Relaxed structures: Ca2Al2O5

In Ca2Al2O5, a fraction x of the Al atoms was replaced by Ga. Every composition used one cell of 18 atoms with 4 of these sites, and the atoms and the lattice relaxed.

Ca2Al2O5 (Fmmm), relaxed in SCAN+rVV10 (VASP):
{"group": "Fmmm", "cell": {"a": 7.412, "b": 7.574, "c": 14.474}, "sites": [["Al", "8d", 0.25, 0, 0.25], ["Al", "8g", 0.1774, 0, 0.5], ["Ca", "16m", 0, 0.2286, 0.1437], ["O", "8f", 0.25, 0.25, 0.25], ["O", "8h", 0, 0.1649, 0.5], ["O", "8i", 0, 0, 0.2614], ["O", "16n", 0.2197, 0, 0.1084]]}

Ca4Al3GaO10 (C2/m), relaxed in PBEsol (our DFT code):
{"group": "C2/m", "cell": {"a": 7.534, "b": 7.762, "c": 8.065, "beta": 117.64}, "sites": [["Al", "2d", 0, 0.5, 0.5], ["Al", "4i", 0.1741, 0.5, 0.9965], ["Ca", "8j", 0.1435, 0.2217, 0.2865], ["Ga", "2c", 0, 0, 0.5], ["O", "4g", 0, 0.3383, 0], ["O", "4h", 0, 0.2545, 0.5], ["O", "4i", 0.1035, 0, 0.7926], ["O", "4i", 0.1767, 0.5, 0.7807], ["O", "4i", 0.2303, 0.5, 0.4676]]}

Ca4Al3GaO10 (C2/m), relaxed in r2SCAN (our DFT code):
{"group": "C2/m", "cell": {"a": 7.53, "b": 7.757, "c": 8.096, "beta": 117.5}, "sites": [["Al", "2d", 0, 0.5, 0.5], ["Al", "4i", 0.1736, 0.5, 0.9965], ["Ca", "8j", 0.1435, 0.2228, 0.2862], ["Ga", "2c", 0, 0, 0.5], ["O", "4g", 0, 0.3389, 0], ["O", "4h", 0, 0.2545, 0.5], ["O", "4i", 0.1068, 0, 0.793], ["O", "4i", 0.1744, 0.5, 0.7815], ["O", "4i", 0.2317, 0.5, 0.4705]]}

Ca2AlGaO5 (Cm), relaxed in PBEsol (our DFT code):
{"group": "Cm", "cell": {"a": 7.567, "b": 7.746, "c": 8.123, "beta": 117.57}, "sites": [["Al", "2a", 0.0008, 0.5, 0.5029], ["Al", "2a", 0.1775, 0.5, 0.9965], ["Ca", "4b", 0.1432, 0.2231, 0.2877], ["Ca", "4b", 0.355, 0.2767, 0.7123], ["Ga", "2a", 0.3215, 0, 0.0035], ["Ga", "2a", 0.4979, 0.5, 0.4971], ["O", "2a", 0.0944, 0, 0.785], ["O", "2a", 0.1774, 0.5, 0.7802], ["O", "2a", 0.2288, 0.5, 0.4667], ["O", "2a", 0.2696, 0, 0.5336], ["O", "2a", 0.3208, 0, 0.2263], ["O", "2a", 0.3979, 0.5, 0.208], ["O", "4b", 0.0091, 0.3337, 0], ["O", "4b", 0.4993, 0.2456, 0.5002]]}

Ca2AlGaO5 (Cm), relaxed in r2SCAN (our DFT code):
{"group": "Cm", "cell": {"a": 7.561, "b": 7.736, "c": 8.159, "beta": 117.41}, "sites": [["Al", "2a", 0.0006, 0.5, 0.5027], ["Al", "2a", 0.1771, 0.5, 0.9965], ["Ca", "4b", 0.1432, 0.2243, 0.2875], ["Ca", "4b", 0.355, 0.2755, 0.7125], ["Ga", "2a", 0.3216, 0, 0.0034], ["Ga", "2a", 0.4979, 0.5, 0.4972], ["O", "2a", 0.0979, 0, 0.785], ["O", "2a", 0.1751, 0.5, 0.7811], ["O", "2a", 0.2302, 0.5, 0.4695], ["O", "2a", 0.2682, 0, 0.5307], ["O", "2a", 0.3237, 0, 0.2259], ["O", "2a", 0.3945, 0.5, 0.2076], ["O", "4b", 0.0091, 0.3343, 0], ["O", "4b", 0.4993, 0.2456, 0.5002]]}

Ca2AlGaO5 (Cm), relaxed in SCAN+rVV10 (VASP):
{"group": "Cm", "cell": {"a": 7.546, "b": 7.709, "c": 8.159, "beta": 117.35}, "sites": [["Al", "2a", 0.0007, 0.5, 0.503], ["Al", "2a", 0.1774, 0.5, 0.9963], ["Ca", "4b", 0.1431, 0.2249, 0.2874], ["Ca", "4b", 0.3551, 0.2746, 0.7126], ["Ga", "2a", 0.3213, 0, 0.0041], ["Ga", "2a", 0.4972, 0.5, 0.4963], ["O", "2a", 0.0979, 0, 0.7848], ["O", "2a", 0.1741, 0.5, 0.7805], ["O", "2a", 0.2296, 0.5, 0.4694], ["O", "2a", 0.2685, 0, 0.5307], ["O", "2a", 0.3245, 0, 0.2271], ["O", "2a", 0.3941, 0.5, 0.2074], ["O", "4b", 0.0098, 0.3338, 0.0001], ["O", "4b", 0.4992, 0.2453, 0.5001]]}

Ca4AlGa3O10 (Fmm2), relaxed in PBEsol (our DFT code):
{"group": "Fmm2", "cell": {"a": 7.885, "b": 14.317, "c": 7.661}, "sites": [["Al", "4a", 0, 0, 0.6778], ["Ca", "16e", 0.2194, 0.1432, 0.9991], ["Ga", "4a", 0, 0, 0.3221], ["Ga", "8c", 0, 0.2485, 0.7493], ["O", "8b", 0.25, 0.25, 0.2492], ["O", "8c", 0, 0.1051, 0.7955], ["O", "8c", 0, 0.1083, 0.1997], ["O", "8c", 0, 0.2298, 0.499], ["O", "8d", 0.1632, 0, 0.5093]]}

Ca2Ga2O5 (Fmmm), relaxed in PBEsol (our DFT code):
{"group": "Fmmm", "cell": {"a": 7.698, "b": 7.867, "c": 14.436}, "sites": [["Ca", "16m", 0, 0.2209, 0.1439], ["Ga", "8d", 0.25, 0, 0.25], ["Ga", "8g", 0.1815, 0, 0.5], ["O", "8f", 0.25, 0.25, 0.25], ["O", "8h", 0, 0.1673, 0.5], ["O", "8i", 0, 0, 0.2707], ["O", "16n", 0.1989, 0, 0.1086]]}

Ca2Ga2O5 (Fmmm), relaxed in r2SCAN (our DFT code):
{"group": "Fmmm", "cell": {"a": 7.688, "b": 7.849, "c": 14.538}, "sites": [["Ca", "16m", 0, 0.2222, 0.1438], ["Ga", "8d", 0.25, 0, 0.25], ["Ga", "8g", 0.1815, 0, 0.5], ["O", "8f", 0.25, 0.25, 0.25], ["O", "8h", 0, 0.167, 0.5], ["O", "8i", 0, 0, 0.2689], ["O", "16n", 0.2024, 0, 0.1086]]}

Ca2Ga2O5 (Fmmm), relaxed in SCAN+rVV10 (VASP):
{"group": "Fmmm", "cell": {"a": 7.681, "b": 7.831, "c": 14.544}, "sites": [["Ca", "16m", 0, 0.2231, 0.1439], ["Ga", "8d", 0.25, 0, 0.25], ["Ga", "8g", 0.1819, 0, 0.5], ["O", "8f", 0.25, 0.25, 0.25], ["O", "8h", 0, 0.1676, 0.5], ["O", "8i", 0, 0, 0.2693], ["O", "16n", 0.2022, 0, 0.1088]]}
